Relaxed structures: CoPbH3

Hydrostatic pressure was applied to CoPbH3. The atoms and the lattice relaxed at each pressure.

CoPbH3 (Cmcm), at 1 GPa, relaxed in rVV10:
{"group": "Cmcm", "cell": {"a": 3.293, "b": 13.772, "c": 5.03}, "sites": [["Co", "4c", 0, 0.0613, 0.25], ["H", "4c", 0, 0.4337, 0.75], ["H", "8f", 0, 0.1725, 0.1601], ["Pb", "4c", 0, 0.3898, 0.25]]}

CoPbH3 (Cmcm), at 2 GPa, relaxed in rVV10:
{"group": "Cmcm", "cell": {"a": 3.286, "b": 13.608, "c": 4.988}, "sites": [["Co", "4c", 0, 0.0618, 0.25], ["H", "4c", 0, 0.4331, 0.75], ["H", "8f", 0, 0.1739, 0.1588], ["Pb", "4c", 0, 0.3885, 0.25]]}

CoPbH3 (Cmcm), at 3 GPa, relaxed in rVV10:
{"group": "Cmcm", "cell": {"a": 3.279, "b": 13.473, "c": 4.95}, "sites": [["Co", "4c", 0, 0.0621, 0.25], ["H", "4c", 0, 0.4328, 0.75], ["H", "8f", 0, 0.1748, 0.1576], ["Pb", "4c", 0, 0.3873, 0.25]]}

CoPbH3 (Cmcm), at 4 GPa, relaxed in rVV10:
{"group": "Cmcm", "cell": {"a": 3.272, "b": 13.359, "c": 4.916}, "sites": [["Co", "4c", 0, 0.0622, 0.25], ["H", "4c", 0, 0.4326, 0.75], ["H", "8f", 0, 0.1755, 0.1564], ["Pb", "4c", 0, 0.3863, 0.25]]}
